Relaxed structures: BaAg2SiS3Se

In BaAg2SiS3Se, every Ag atom was replaced by Li, Na or Au. Each began in the structure of BaAg2SiS3Se, and the atoms and the lattice relaxed within its symmetry.

BaAg2SiS3Se (P1), relaxed in r2SCAN (VASP):
8
Lattice="6.2792 -0.0196 0.0353 -1.0959 6.2207 -0.0225 -2.7231 -2.9052 4.9089" pbc="T T T"
Ag 2.102 2.297 0.037
Ag 5.17 6.169 0.025
Se 1.038 4.926 0.636
Ba -0.871 2.833 2.408
S -1.306 -0.439 2.539
S 2.27 1.794 2.493
Si 2.856 -0.25 2.563
S 1.985 -1.165 4.282

BaAg2SiS3Se (P1), relaxed in PBEsol (GPAW):
8
Lattice="6.2004 -0.0091 0.0545 -1.0719 6.1532 -0.0435 -2.6783 -2.8931 4.8387" pbc="T T T"
Ag 2.079 2.249 0.04
Ag 5.116 6.109 0.031
Se 1.046 4.857 0.583
Ba -0.853 2.807 2.346
S -1.245 -0.432 2.496
Si 2.826 -0.246 2.537
S 2.234 1.808 2.477
S 1.949 -1.179 4.255

BaAg2SiS3Se (P1), relaxed in SG4 (VASP):
8
Lattice="6.1686 -0.0319 0.0611 -1.0891 6.1149 -0.0481 -2.6487 -2.8661 4.8292" pbc="T T T"
Ag 2.064 2.226 0.043
Ag 5.053 6.033 0.037
Se 1.032 4.822 0.574
Ba -0.857 2.794 2.335
S -1.232 -0.423 2.489
Si 2.818 -0.254 2.537
S 2.218 1.788 2.48
S 1.947 -1.18 4.25

BaLi2SiS3Se (started in P1), relaxed in PBEsol (GPAW) (doubtful: it relaxed to a cell whose proportions differ from the given one's by over 8%):
{"group": "Cm", "cell": {"a": 8.023, "b": 9.311, "c": 6.185, "beta": 129.62}, "sites": [["Ba", "2a", 0.3019, 0.5, 0.5071], ["Li", "4b", 0.3077, 0.2419, 0.997], ["S", "2a", 0.2631, 0, 0.1199], ["S", "4b", 0.1334, 0.188, 0.4888], ["Se", "2a", 0.1381, 0.5, 0.8787], ["Si", "2a", 0.2829, 0, 0.4817]]}

BaLi2SiS3Se (P1), relaxed in SG4 (VASP):
8
Lattice="6.1081 0.0617 0.1265 -0.9852 6.0272 -0.1138 -2.6148 -2.916 4.7405" pbc="T T T"
Li 2.326 2.555 0.023
Li 4.77 5.701 0.025
Se 1.059 4.791 0.52
Ba -0.754 2.707 2.282
S -1.164 -0.485 2.413
S 2.276 1.822 2.449
Si 2.825 -0.232 2.528
S 1.976 -1.171 4.241

BaNa2SiS3Se (started in P1), relaxed in PBEsol (GPAW) (doubtful: it relaxed to a cell whose proportions differ from the given one's by over 8%):
{"group": "Cm", "cell": {"a": 7.741, "b": 9.536, "c": 6.477, "beta": 125.8}, "sites": [["Ba", "2a", 0.2804, 0.5, 0.4969], ["Na", "4b", 0.3621, 0.2408, 0.9938], ["S", "2a", 0.2561, 0, 0.1448], ["S", "4b", 0.1142, 0.1834, 0.4897], ["Se", "2a", 0.1088, 0.5, 0.8649], ["Si", "2a", 0.2705, 0, 0.4852]]}

BaNa2SiS3Se (P1), relaxed in SG4 (VASP):
8
Lattice="6.0952 -0.1191 0.1345 -1.1628 5.9847 -0.1101 -2.527 -2.7952 5.256" pbc="T T T"
Na 1.93 2.074 0.045
Na 4.266 5.113 0.053
Se 1.032 4.848 0.671
Ba -0.738 2.819 2.604
S -1.068 -0.275 2.668
S 2.364 1.846 2.713
Si 2.908 -0.209 2.781
S 2.116 -1.08 4.561

BaAu2SiS3Se (P1), relaxed in PBEsol (GPAW) (doubtful: two programs disagree under PBEsol):
8
Lattice="6.3293 -0.0665 -0.3326 -1.1542 6.2856 0.2482 -3.0088 -2.7488 4.9832" pbc="T T T"
Au 0.046 0.109 0.013
Au 1.987 2.244 0.024
Se 0.83 4.964 0.751
S 2.226 1.883 2.334
Si 2.749 -0.21 2.374
Ba -1.006 2.916 2.589
S -1.434 -0.329 2.692
S 1.775 -1.088 4.089

BaAu2SiS3Se (P1), relaxed in SG4 (VASP):
8
Lattice="6.3141 -0.0969 -0.3883 -1.1821 6.2549 0.2923 -3.0319 -2.6913 4.9836" pbc="T T T"
Au 0.037 0.11 0.009
Au 1.972 2.226 0.019
Se 0.779 4.935 0.769
Si 2.722 -0.208 2.343
S 2.202 1.876 2.306
Ba -1.035 2.912 2.616
S -1.455 -0.304 2.71
S 1.747 -1.071 4.054

BaAu2SiS3Se (P1), held on the lattice of BaAg2SiS3Se, relaxed in r2SCAN (VASP):
8
Lattice="6.2795 -0.0197 0.0349 -1.096 6.2205 -0.0228 -2.7235 -2.9053 4.9091" pbc="T T T"
Au 0.09 0.103 0.004
Au 1.969 2.222 0.065
Se 0.968 4.94 0.636
S 2.307 1.795 2.404
Ba -0.867 2.828 2.404
S -1.282 -0.42 2.64
Si 2.869 -0.265 2.558
S 2.007 -1.241 4.258

BaAu2SiS3Se (P1), held on the lattice of BaAg2SiS3Se, relaxed in PBEsol (GPAW):
8
Lattice="6.2003 -0.0094 0.0543 -1.0723 6.1534 -0.0428 -2.6783 -2.8925 4.8388" pbc="T T T"
Au 0.081 0.075 0.007
Au 1.968 2.198 0.072
Se 1.012 4.865 0.58
Ba -0.858 2.806 2.327
S 2.258 1.804 2.43
Si 2.838 -0.261 2.539
S -1.225 -0.418 2.566
S 1.947 -1.24 4.233

BaAu2SiS3Se (P1), held on the lattice of BaAg2SiS3Se, relaxed in SG4 (VASP):
8
Lattice="6.1712 -0.0321 0.06 -1.0898 6.1121 -0.048 -2.6506 -2.8648 4.8305" pbc="T T T"
Au 0.074 0.078 0.004
Au 1.949 2.175 0.074
Se 0.978 4.83 0.573
Ba -0.858 2.784 2.323
S 2.25 1.784 2.413
Si 2.832 -0.271 2.54
S -1.211 -0.414 2.576
S 1.949 -1.249 4.229
